Relaxed structures: ZnSiPAs

In ZnSiPAs, one As atom in 8 was replaced by S or Ge. All runs used one cell of 32 atoms, in which the atoms and the lattice relaxed.

S substituting for As in ZnSiPAs (I212121), 1 in 8, relaxed in r2SCAN:
32
Lattice="-5.4303 -5.5139 -0.0257 -5.4303 5.5139 0.0257 5.4303 -0.05 -10.6979" pbc="T T T"
P -1.323 -2.922 -10.693
P 1.364 0.036 -10.67
P -1.388 2.576 -10.682
Zn 0.005 -1.445 -9.422
Si -2.735 1.256 -9.449
Si 2.712 1.337 -9.396
Zn -0.029 4.06 -9.429
As -4.015 -2.794 -8.036
As -1.406 -0.039 -8.018
As 4.024 -0.036 -8.029
S -3.868 2.719 -8.011
Si -2.718 -1.412 -6.651
Zn -5.425 1.37 -6.624
Zn -0.029 1.379 -6.592
Si -2.735 4.183 -6.572
P -1.323 -2.667 -5.38
P -4.066 -0.111 -5.377
P 1.34 -0.078 -5.317
P -1.388 2.863 -5.339
Zn -2.698 -4.124 -4.108
Si -5.451 -1.37 -4.085
Zn -2.729 1.36 -4.089
Si 0.004 -1.39 -4.045
As -4.133 -2.748 -2.702
As -6.742 -0.012 -2.674
As -1.312 -0.012 -2.674
As -4.133 2.723 -2.647
Si -5.427 -4.148 -1.33
Zn -8.129 -1.415 -1.267
Zn -2.729 -1.385 -1.26
Si -5.451 1.345 -1.264
P -9.521 0.053 -0.032

S substituting for As in ZnSiPAs (I212121), 1 in 8, relaxed in PBEsol:
32
Lattice="-5.412 -5.4925 -0.019 -5.412 5.4925 0.019 5.412 -0.0371 -10.6558" pbc="T T T"
P -1.317 -2.884 -10.645
P 1.355 0.036 -10.628
P -1.385 2.599 -10.642
Zn 0.013 -1.434 -9.379
Si -2.716 1.27 -9.405
Si 2.703 1.342 -9.365
Zn -0.023 4.058 -9.404
As -4.013 -2.774 -8.001
As -1.386 -0.03 -7.981
As 4.026 -0.026 -8.003
S -3.869 2.718 -7.982
Si -2.708 -1.397 -6.618
Zn -5.399 1.378 -6.605
Zn -0.023 1.379 -6.561
Si -2.716 4.167 -6.56
P -1.317 -2.664 -5.358
P -4.056 -0.091 -5.356
P 1.332 -0.077 -5.305
P -1.385 2.838 -5.323
Zn -2.688 -4.111 -4.107
Si -5.439 -1.357 -4.072
Zn -2.725 1.361 -4.073
Si 0.002 -1.386 -4.024
As -4.108 -2.737 -2.703
As -6.74 -0.009 -2.664
As -1.323 -0.009 -2.664
As -4.108 2.719 -2.625
Si -5.41 -4.125 -1.323
Zn -2.725 -1.379 -1.255
Si -5.439 1.338 -1.256
Zn -8.1 -1.4 -1.24
P -9.492 0.058 -0.023

Ge substituting for As in ZnSiPAs (I212121), 1 in 8, spin-polarized, relaxed in r2SCAN:
32
Lattice="-5.4532 -5.4846 -0.0134 -5.4532 5.4846 0.0134 5.4532 -0.026 -10.796" pbc="T T T"
P 1.362 0.061 -10.785
Zn -0.042 -1.409 -9.54
Si 2.722 1.337 -9.476
Si -2.745 1.368 -9.522
Zn 0.007 4.085 -9.527
As -4.031 -2.762 -8.104
As -1.415 0.002 -8.092
As 4.038 -0.041 -8.102
Ge -4.062 2.723 -8.09
Si -2.731 -1.376 -6.718
Zn -5.495 1.37 -6.654
Zn 0.007 1.361 -6.654
Si -2.745 4.078 -6.659
P -1.379 -2.636 -5.392
P -4.091 -0.1 -5.409
P 1.373 -0.099 -5.374
P -1.335 2.847 -5.375
Zn -2.733 -4.112 -4.112
Si -5.435 -1.373 -4.08
Si 0.001 -1.375 -4.09
Zn -2.71 1.359 -4.142
As -4.133 -2.736 -2.68
As -6.752 -0.007 -2.699
As -1.308 -0.007 -2.699
As -4.133 2.723 -2.718
Si -5.452 -4.123 -1.321
Zn -8.186 -1.385 -1.3
Zn -2.71 -1.372 -1.256
Si -5.435 1.36 -1.318
P -6.832 -2.862 -0.02
P -9.533 0.086 -0.024
P -6.789 2.625 -0.01

Ge substituting for As in ZnSiPAs (I212121), 1 in 8, spin-polarized, relaxed in PBEsol:
32
Lattice="-5.4262 -5.4626 -0.0132 -5.4262 5.4626 0.0132 5.4262 -0.0257 -10.7848" pbc="T T T"
P 1.355 0.05 -10.772
Zn -0.044 -1.4 -9.541
Si 2.708 1.331 -9.463
Si -2.735 1.364 -9.51
Zn 0.007 4.068 -9.523
As -4.026 -2.751 -8.095
As -1.393 0.005 -8.085
As 4.033 -0.044 -8.092
Ge -4.064 2.712 -8.082
Si -2.718 -1.369 -6.714
Si -2.735 4.06 -6.654
Zn -5.47 1.362 -6.636
Zn 0.007 1.356 -6.641
P -1.374 -2.634 -5.386
P -4.071 -0.089 -5.405
P 1.367 -0.087 -5.369
P -1.327 2.828 -5.371
Zn -2.72 -4.094 -4.112
Si -5.406 -1.367 -4.074
Si 0.002 -1.369 -4.086
Zn -2.693 1.353 -4.148
As -4.096 -2.723 -2.673
As -6.733 -0.006 -2.696
As -1.316 -0.006 -2.696
As -4.096 2.71 -2.72
Si -5.425 -4.107 -1.32
Zn -8.146 -1.382 -1.294
Si -5.406 1.355 -1.318
Zn -2.693 -1.366 -1.244
P -6.8 -2.842 -0.02
P -9.485 0.074 -0.024
P -6.753 2.622 -0.008
